Orthorhombic PbSn2ZnTe4 from first principles

This crystal was built from PbSn2ZnS4 (Pmm2; itself made from PbS by substitution) by replacing S by Te.

The geometry is from r2SCAN (VASP, 450 eV cutoff) under symmetry constraints. Values from PBEsol (GPAW), the machine-learned potential SevenNet-0 and LDA (VASP) follow a separate relaxation.

Computing times, on virtual CPUs of a shared Intel Xeon server
Method | k-points | One run
r2SCAN (VASP) | 6×4×3 | not given
r2SCAN (GPAW) | 6×4×3 | 2.9 min on 8 CPUs
PBEsol (GPAW) | 6×4×3 | 2.4 min on 2 CPUs
LDA (VASP) | 6×4×3 | not given
TPSS (VASP) | 6×4×3 | not given
MS0 (VASP) | 6×4×3 | not given
HSE06 (VASP) | 3×2×2 | not given
SevenNet-0 | n/a | under 1 s on 1 CPU
One run is the wall time to compute the 8-atom cell from scratch, at fixed geometry with those k-points, plus any analysis of its bands, orbitals and charges, which differs between methods.

A machine-learned potential finds that this structure, once disturbed, distorts and gains at least 32 meV per atom.

The crystal is orthorhombic (Pmm2). Its primitive cell in extended XYZ format, in Å:
8
Lattice="4.4169 0 0 0 6.3383 0 0 0 9.1422" pbc="T T T"
Te 0 3.169 4.617
Te 0 3.169 0.416
Te 2.208 0 2.45
Te 2.208 0 6.889
Zn 2.208 3.169 1.88
Sn 0 0 4.524
Sn 2.208 3.169 6.659
Pb 0 0 9.133

Zn has 6 Te at 2.65 to 3.52 Å; Sn has 6 Te at 3.01 to 3.64 Å.

At 0 K, SevenNet-0 finds it unstable, with imaginary vibration at the zone centre (down to 94i cm⁻¹).

Method | Formation energy (eV/atom) | Volume per atom (Å³)
r2SCAN | −0.281 | 31.99
PBEsol | −0.226 | 29.61
SevenNet-0 | −0.301 | 31.68
LDA | −0.218 | 29.02

It has no band gap in r2SCAN. The hybrid MN12-SX in the program VASP has no result, as it failed a test of convergence.